Trigonal CdHgSSe from first principles

The starting structure is that of CdS (P6_3mc), with 1/2 of the S replaced by Se and 1/2 of the Cd replaced by Hg in one ordered arrangement.

Structure relaxed by PBE in our DFT code. Also run on that structure: the hybrid HSEsol (VASP) and r2SCAN+SOC (our DFT code). Relaxed separately: the machine-learned potential MACE-MPA-0+D3(BJ).

Computing times, on virtual CPUs of a shared Intel Xeon (Granite Rapids) server
Method | k-points | One run
PBE (our DFT code) | 8×8×4 | 31 s on 1 CPU
r2SCAN+SOC (our DFT code) | 8×8×4 | 4.8 min on 1 CPU
HSEsol (VASP) | 5×5×3 | not given
MACE-MPA-0+D3(BJ) | n/a | under 1 s on 1 CPU
One run is the wall time to compute the 4-atom cell from scratch, at fixed geometry with those k-points, plus any analysis of its bands, orbitals and charges, which differs between methods.

The formation energy's elemental references include the S8 molecule.

The crystal is trigonal (P3m1). Its primitive cell in extended XYZ format, in Å:
4
Lattice="4.3071 0 0 -2.1535 3.73 0 0 0 7.0469" pbc="T T T"
S 0 0 6.209
Se 2.154 1.243 2.618
Cd 2.154 1.243 6.966
Hg 0 0 3.614

Cd has 3 S at 2.60 and 1 Se at 2.70 Å; Hg has 1 S at 2.60 and 3 Se at 2.68 Å.

Property | Method and value
Band gap (eV) | PBE gives 0.00, HSEsol gives 0.56, r2SCAN+SOC gives 0.11
Formation energy (eV/atom) | PBE gives −0.410, MACE-MPA-0+D3(BJ) gives −0.415
Volume per atom (Å³) | PBE gives 28.30, MACE-MPA-0+D3(BJ) gives 27.44
Bulk modulus (GPa) | PBE gives 47, MACE-MPA-0+D3(BJ) gives 49
Highest TO phonon at Γ (cm⁻¹) | PBE gives 232, MACE-MPA-0+D3(BJ) gives 237

It has no band gap in PBE. The force field Stillinger-Weber disagrees on the highest TO phonon at Γ, giving 357 cm⁻¹.

At 0 K, PBE finds no imaginary vibration at the zone centre.